Relaxed structures: SrSe2

In SrSe2, every Se atom was replaced by S or Te. Each began in the structure of SrSe2, and the atoms and the lattice relaxed within its symmetry.

SrSe2 (C2/c), relaxed in PBEsol (VASP):
{"group": "C2/c", "cell": {"a": 9.455, "b": 4.682, "c": 8.703, "beta": 118.59}, "sites": [["Se", "8f", 0.1553, 0.3821, 0.5323], ["Sr", "4e", 0, 0.1218, 0.75]]}

SrS2 (C2/c), relaxed in r2SCAN (VASP):
{"group": "C2/c", "cell": {"a": 9.083, "b": 4.562, "c": 8.475, "beta": 118.49}, "sites": [["S", "8f", 0.1609, 0.3628, 0.5237], ["Sr", "4e", 0, 0.137, 0.75]]}

SrS2 (C2/c), relaxed in PBEsol (VASP):
{"group": "C2/c", "cell": {"a": 8.881, "b": 4.499, "c": 8.373, "beta": 117.97}, "sites": [["S", "8f", 0.1591, 0.3673, 0.0247], ["Sr", "4e", 0, 0.133, 0.25]]}

SrTe2 (C2/c), relaxed in PBEsol (VASP):
{"group": "C2/c", "cell": {"a": 10.605, "b": 4.965, "c": 9.134, "beta": 119.06}, "sites": [["Sr", "4e", 0, 0.1092, 0.75], ["Te", "8f", 0.1546, 0.3945, 0.5395]]}

SrS2 (C2/c), held on the lattice of SrSe2, relaxed in r2SCAN (VASP):
{"group": "C2/c", "cell": {"a": 9.639, "b": 4.758, "c": 8.847, "beta": 119.23}, "sites": [["S", "8f", 0.1637, 0.3587, 0.5198], ["Sr", "4e", 0, 0.1384, 0.75]]}

SrS2 (C2/c), held on the lattice of SrSe2, relaxed in PBEsol (VASP):
{"group": "C2/c", "cell": {"a": 9.454, "b": 4.681, "c": 8.703, "beta": 118.58}, "sites": [["S", "8f", 0.1631, 0.3628, 0.5218], ["Sr", "4e", 0, 0.1357, 0.75]]}
